Relaxed structures: CO2

In CO2, every O atom was replaced by S, Se or Te. Each began in the structure of CO2, and the atoms and the lattice relaxed within its symmetry.

CO2 (P42/mnm), relaxed in r2SCAN+D4 (VASP):
{"group": "P4_2/mnm", "cell": {"a": 4.2, "c": 4.607}, "sites": [["C", "2a", 0, 0, 0], ["O", "4f", 0.1964, 0.1964, 0]]}

CS2 (P42/mnm), relaxed in r2SCAN+D4 (VASP):
{"group": "P4_2/mnm", "cell": {"a": 5.273, "c": 5.828}, "sites": [["C", "2a", 0, 0, 0], ["S", "4f", 0.2074, 0.2074, 0]]}

CSe2 (P42/mnm), relaxed in r2SCAN+D4 (VASP):
{"group": "P4_2/mnm", "cell": {"a": 5.655, "c": 5.833}, "sites": [["C", "2a", 0, 0, 0], ["Se", "4f", 0.2116, 0.2116, 0]]}

CTe2 (P42/mnm), unstable to distortion according to a learned potential, relaxed in HSE06+D3 (VASP):
{"group": "P4_2/mnm", "cell": {"a": 7.075, "c": 4.846}, "sites": [["C", "2a", 0, 0, 0], ["Te", "4f", 0.1895, 0.1895, 0]]}

CTe2 (P42/mnm), unstable to distortion according to a learned potential, relaxed in rVV10 (our DFT code):
{"group": "P4_2/mnm", "cell": {"a": 6.776, "c": 4.589}, "sites": [["C", "2a", 0, 0, 0], ["Te", "4f", 0.2014, 0.2014, 0]]}

CTe2 (P42/mnm), unstable to distortion according to a learned potential, relaxed in r2SCAN+D4 (VASP):
{"group": "P4_2/mnm", "cell": {"a": 6.9, "c": 4.646}, "sites": [["C", "2a", 0, 0, 0], ["Te", "4f", 0.1952, 0.1952, 0]]}
